Crystal record: La3Cu7Pd2 (R-3m)

La3Cu7Pd2 was built from La3Ir7Pd2 (R-3m) by replacing Ir by Cu.

Structure relaxed by r2SCAN in a DFT program. Relaxed separately: the hybrid HSE06, PBEsol and the machine-learned potential PET-OMat-S.

Computing times, on virtual CPUs of a shared AMD EPYC server
Method | k-points | One run
r2SCAN | 6×6×6 | 85 s on 1 CPU
PBEsol | 6×6×6 | 50 s on 1 CPU
r2SCAN (second run) | 6×6×6 | 48 s on 1 CPU
HSE06 | 6×6×6 | 79 s on 12 CPUs
PET-OMat-S | n/a | under 1 s on 1 CPU
One run is the wall time to compute the 12-atom cell from scratch, at fixed geometry with those k-points, plus any analysis of its bands, orbitals and charges, which differs between methods.

HSE06 tends to make a metal's bands too wide and its moments too large, so a GGA is often nearer to measurement. The density of states is a broadened average over interpolated bands, and can be 20% or more from the value at the Fermi level itself.

The crystal is trigonal (R-3m). Its primitive cell in extended XYZ format, in Å:
12
Lattice="2.6135 4.5267 0 -2.6135 4.5267 0 0 -3.0178 8.8208" pbc="T T T"
Pd 0 0 8.788
Pd 0 6.036 0.033
La 0 0 0
La 0 0 3.811
La 0 6.036 5.01
Cu 0 3.018 4.41
Cu -1.283 3.759 6.637
Cu 1.283 2.277 2.183
Cu 0 1.536 6.637
Cu 0 4.5 2.183
Cu 1.283 3.759 6.637
Cu -1.283 2.277 2.183

Property | Method and value
Formation energy (eV/atom) | r2SCAN gives −0.260, HSE06 gives −0.297, PBEsol gives −0.254, PET-OMat-S gives −0.278
Volume per atom (Å³) | r2SCAN gives 17.39, HSE06 gives 17.93, PBEsol gives 16.84, PET-OMat-S gives 17.71
Bulk modulus (GPa) | PBEsol gives 106, PET-OMat-S gives 89
Density of states within 0.4 eV of E_F (states/eV per atom) | r2SCAN gives 0.54, HSE06 gives 0.43, PBEsol gives 0.58
Shear modulus (GPa) | PBEsol gives 34, PET-OMat-S gives 25
Debye temperature from elasticity (K) | PBEsol gives 255, PET-OMat-S gives 222

It has no band gap in r2SCAN. It has none in HSE06 either.

At 0 K, PET-OMat-S finds no imaginary vibration in a supercell of 48 atoms.